Relaxed structures: TaNb2Si6

In TaNb2Si6, one Si atom in 24 (next to 2 Nb, 9 Si and 3 Ta) was replaced by Ga or In. All runs used one cell of 36 atoms, in which the atoms and the lattice relaxed.

TaNb2Si6 (C222), relaxed in MS1 (VASP):
{"group": "C222", "cell": {"a": 4.783, "b": 8.288, "c": 6.564}, "sites": [["Nb", "4k", 0.25, 0.25, 0.6675], ["Si", "4g", 0, 0.3411, 0], ["Si", "8l", 0.2381, 0.4203, 0.3334], ["Ta", "2a", 0, 0, 0]]}

Ga substituting for Si (next to 2 Nb, 9 Si and 3 Ta) in TaNb2Si6 (C222), 1 in 24, relaxed in r2SCAN (VASP):
36
Lattice="-4.7913 0 -6.5853 4.7974 0 -6.5898 4.7943 -8.3061 -0.0022" pbc="T T T"
Nb 3.602 -6.226 -10.987
Nb 1.179 -2.083 -10.942
Si 3.538 -7.649 -8.775
Nb 1.203 -6.228 -8.778
Nb 5.996 -6.226 -8.78
Si 3.662 -4.81 -8.79
Si 1.143 -3.5 -8.777
Nb -1.17 -2.083 -8.82
Nb 3.599 -2.077 -8.772
Si 1.263 -0.655 -8.781
Ta 4.821 -8.289 -6.584
Ta 9.568 -8.289 -6.598
Si 2.4 -6.981 -6.589
Si 7.195 -6.991 -6.591
Si 0.006 -5.47 -6.585
Si 4.794 -5.47 -6.592
Ta 2.4 -4.154 -6.589
Ta 7.195 -4.196 -6.591
Si -0.015 -2.83 -6.596
Si 4.816 -2.83 -6.581
Ga -2.394 -1.358 -6.586
Si 2.4 -1.321 -6.589
Si 1.263 -7.649 -4.402
Si 6.053 -7.642 -4.384
Nb 3.598 -6.228 -4.4
Si 1.139 -4.81 -4.387
Si 5.936 -4.815 -4.388
Si -1.15 -3.479 -4.394
Si 3.657 -3.5 -4.4
Nb 1.201 -2.077 -4.405
Si -1.25 -0.655 -4.382
Si 3.537 -0.655 -4.396
Si 3.539 -7.642 -2.208
Si 3.656 -4.815 -2.204
Si 1.153 -3.479 -2.193
Si 1.253 -0.655 -2.206

Ga substituting for Si (next to 2 Nb, 9 Si and 3 Ta) in TaNb2Si6 (C222), 1 in 24, relaxed in PBEsol (VASP):
36
Lattice="-4.7688 0 -6.5786 4.7753 0 -6.5833 4.7721 -8.2658 -0.0024" pbc="T T T"
Nb 3.585 -6.196 -10.976
Nb 1.175 -2.072 -10.934
Si 3.53 -7.607 -8.768
Nb 1.198 -6.197 -8.768
Nb 5.968 -6.196 -8.772
Si 3.638 -4.792 -8.782
Si 1.146 -3.477 -8.77
Nb -1.166 -2.072 -8.809
Nb 3.583 -2.067 -8.764
Si 1.25 -0.657 -8.773
Ta 4.798 -8.249 -6.578
Ta 9.524 -8.249 -6.591
Si 2.389 -6.941 -6.582
Si 7.161 -6.95 -6.584
Si 0.006 -5.452 -6.578
Si 4.772 -5.452 -6.586
Ta 7.161 -4.175 -6.584
Ta 2.389 -4.134 -6.582
Si -0.014 -2.807 -6.589
Si 4.792 -2.807 -6.575
Ga -2.383 -1.357 -6.58
Si 2.389 -1.323 -6.582
Si 1.249 -7.607 -4.396
Si 6.018 -7.601 -4.379
Nb 3.581 -6.197 -4.396
Si 1.141 -4.792 -4.382
Si 5.915 -4.796 -4.383
Si -1.151 -3.458 -4.389
Si 3.633 -3.477 -4.394
Nb 1.196 -2.067 -4.4
Si -1.238 -0.657 -4.377
Si 3.529 -0.657 -4.391
Si 3.529 -7.601 -2.207
Si 3.632 -4.796 -2.203
Si 1.154 -3.458 -2.192
Si 1.241 -0.657 -2.204

Ga substituting for Si (next to 2 Nb, 9 Si and 3 Ta) in TaNb2Si6 (C222), 1 in 24, relaxed in MS1 (VASP):
36
Lattice="-4.7851 0 -6.5801 4.7892 0 -6.5831 4.7871 -8.2993 -0.0015" pbc="T T T"
Nb 3.595 -6.222 -10.975
Nb 1.177 -2.079 -10.932
Si 3.536 -7.642 -8.764
Nb 1.2 -6.222 -8.771
Nb 5.986 -6.222 -8.773
Si 3.65 -4.808 -8.78
Si 1.144 -3.495 -8.767
Nb -1.171 -2.079 -8.812
Nb 3.592 -2.077 -8.765
Si 1.256 -0.656 -8.77
Ta 4.813 -8.282 -6.576
Ta 9.553 -8.282 -6.592
Si 2.396 -6.976 -6.582
Si 7.183 -6.979 -6.584
Si 0.006 -5.471 -6.579
Si 4.786 -5.471 -6.586
Ta 2.396 -4.151 -6.582
Ta 7.183 -4.193 -6.584
Si -0.018 -2.821 -6.589
Si 4.809 -2.821 -6.576
Ga -2.392 -1.358 -6.581
Si 2.396 -1.327 -6.582
Si 1.255 -7.642 -4.401
Si 6.04 -7.636 -4.38
Nb 3.591 -6.222 -4.394
Si 1.141 -4.808 -4.385
Si 5.93 -4.811 -4.385
Si -1.152 -3.476 -4.392
Si 3.647 -3.495 -4.398
Nb 1.199 -2.077 -4.4
Si -1.244 -0.654 -4.375
Si 3.535 -0.656 -4.395
Si 3.537 -7.636 -2.204
Si 3.647 -4.811 -2.2
Si 1.154 -3.476 -2.189
Si 1.246 -0.654 -2.207

In substituting for Si (next to 2 Nb, 9 Si and 3 Ta) in TaNb2Si6 (C222), 1 in 24, relaxed in r2SCAN (VASP):
36
Lattice="-4.8066 0 -6.6093 4.8202 0 -6.6192 4.8134 -8.3485 -0.0049" pbc="T T T"
Nb 3.623 -6.254 -11.034
Nb 1.153 -2.106 -10.929
Nb -1.132 -2.106 -8.914
Si 3.557 -7.69 -8.808
Nb 1.214 -6.26 -8.821
Nb 6.025 -6.254 -8.819
Si 3.685 -4.833 -8.831
Si 1.162 -3.54 -8.807
Nb 3.617 -2.092 -8.804
Si 1.281 -0.648 -8.805
Ta 4.871 -8.307 -6.609
Ta 9.583 -8.307 -6.635
Si 2.413 -6.958 -6.617
Si 7.227 -7.023 -6.622
Si 0.012 -5.505 -6.612
Si 4.815 -5.505 -6.621
Ta 7.227 -4.27 -6.622
Ta 2.413 -4.179 -6.617
Si 0.012 -2.87 -6.638
Si 4.815 -2.87 -6.595
In -2.4 -1.385 -6.612
Si 2.413 -1.329 -6.617
Si 1.27 -7.69 -4.426
Si 6.088 -7.669 -4.412
Nb 3.613 -6.26 -4.413
Si 1.142 -4.833 -4.403
Si 5.959 -4.839 -4.407
Si -1.154 -3.499 -4.412
Si 3.665 -3.54 -4.427
Nb 1.21 -2.092 -4.429
Si 3.546 -0.648 -4.428
Si -1.209 -0.628 -4.345
Si 1.216 -0.628 -2.269
Si 3.545 -7.669 -2.213
Si 3.674 -4.839 -2.217
Si 1.16 -3.499 -2.202

In substituting for Si (next to 2 Nb, 9 Si and 3 Ta) in TaNb2Si6 (C222), 1 in 24, relaxed in PBEsol (VASP):
36
Lattice="-4.7831 0 -6.6012 4.7973 0 -6.6115 4.7902 -8.3057 -0.0052" pbc="T T T"
Nb 3.606 -6.223 -11.021
Nb 1.152 -2.093 -10.921
Nb -1.131 -2.093 -8.898
Si 3.55 -7.645 -8.8
Nb 1.208 -6.228 -8.809
Nb 5.996 -6.223 -8.809
Si 3.66 -4.813 -8.821
Si 1.164 -3.514 -8.798
Nb 3.6 -2.082 -8.795
Si 1.266 -0.651 -8.797
Ta 4.846 -8.267 -6.601
Ta 9.538 -8.267 -6.628
Si 7.192 -6.98 -6.614
Si 2.402 -6.92 -6.609
Si 0.011 -5.484 -6.604
Si 4.793 -5.484 -6.614
Ta 2.402 -4.157 -6.609
Ta 7.192 -4.245 -6.614
Si 0.014 -2.845 -6.63
Si 4.791 -2.845 -6.588
In -2.388 -1.38 -6.604
Si 2.402 -1.332 -6.609
Si 1.255 -7.645 -4.418
Si 6.054 -7.625 -4.406
Nb 3.596 -6.228 -4.409
Si 1.144 -4.813 -4.397
Si 5.939 -4.818 -4.401
Si -1.155 -3.476 -4.406
Si 3.64 -3.514 -4.42
Nb 1.205 -2.082 -4.423
Si 3.538 -0.651 -4.421
Si -1.199 -0.633 -4.342
Si 1.206 -0.633 -2.264
Si 3.534 -7.625 -2.211
Si 3.649 -4.818 -2.216
Si 1.162 -3.476 -2.2

In substituting for Si (next to 2 Nb, 9 Si and 3 Ta) in TaNb2Si6 (C222), 1 in 24, relaxed in MS1 (VASP):
36
Lattice="-4.8004 0 -6.604 4.8117 0 -6.6122 4.8061 -8.3396 -0.0041" pbc="T T T"
Nb 3.615 -6.248 -11.021
Nb 1.15 -2.1 -10.919
Nb -1.133 -2.1 -8.905
Si 3.558 -7.678 -8.797
Nb 1.211 -6.253 -8.813
Nb 6.014 -6.248 -8.812
Si 3.674 -4.83 -8.82
Si 1.164 -3.533 -8.796
Nb 3.61 -2.092 -8.796
Si 1.273 -0.649 -8.792
Ta 4.861 -8.298 -6.599
Ta 9.568 -8.298 -6.63
Si 2.409 -6.956 -6.61
Si 7.215 -7.008 -6.614
Si 0.01 -5.504 -6.605
Si 4.808 -5.504 -6.615
Ta 7.215 -4.265 -6.614
Ta 2.409 -4.176 -6.61
Si 0.011 -2.862 -6.633
Si 4.807 -2.862 -6.588
In -2.397 -1.384 -6.606
Si 2.409 -1.336 -6.61
Si 1.26 -7.678 -4.424
Si 6.077 -7.66 -4.407
Nb 3.607 -6.253 -4.408
Si 1.144 -4.83 -4.4
Si 5.954 -4.834 -4.403
Si -1.156 -3.495 -4.409
Si 3.654 -3.533 -4.425
Nb 1.207 -2.092 -4.424
Si 3.544 -0.649 -4.428
Si -1.205 -0.629 -4.34
Si 1.211 -0.629 -2.268
Si 3.541 -7.66 -2.21
Si 3.664 -4.834 -2.213
Si 1.162 -3.495 -2.199
